Relaxed structures: ZrTiO4

In ZrTiO4, every O atom was replaced by S or Se. Each began in the structure of ZrTiO4, and the atoms and the lattice relaxed within its symmetry.

ZrTiO4 (Pmmn), unstable to distortion according to a learned potential, relaxed in PBE:
{"group": "Pmmn", "origin": 2, "cell": {"a": 3.478, "b": 3.548, "c": 10.574}, "sites": [["O", "2b", 0.25, 0.75, 0.2225], ["O", "2b", 0.25, 0.75, 0.4581], ["O", "2b", 0.25, 0.75, 0.7029], ["O", "2b", 0.25, 0.75, 0.9671], ["Ti", "2a", 0.25, 0.25, 0.623], ["Zr", "2a", 0.25, 0.25, 0.1301]]}

ZrTiS4 (Pmmn), relaxed in PBE (doubtful):
{"group": "Pmmn", "origin": 2, "cell": {"a": 3.569, "b": 4.955, "c": 17.55}, "sites": [["S", "2b", 0.25, 0.75, 0.2163], ["S", "2b", 0.25, 0.75, 0.406], ["S", "2b", 0.25, 0.75, 0.7049], ["S", "2b", 0.25, 0.75, 0.9141], ["Ti", "2a", 0.25, 0.25, 0.6772], ["Zr", "2a", 0.25, 0.25, 0.179]]}
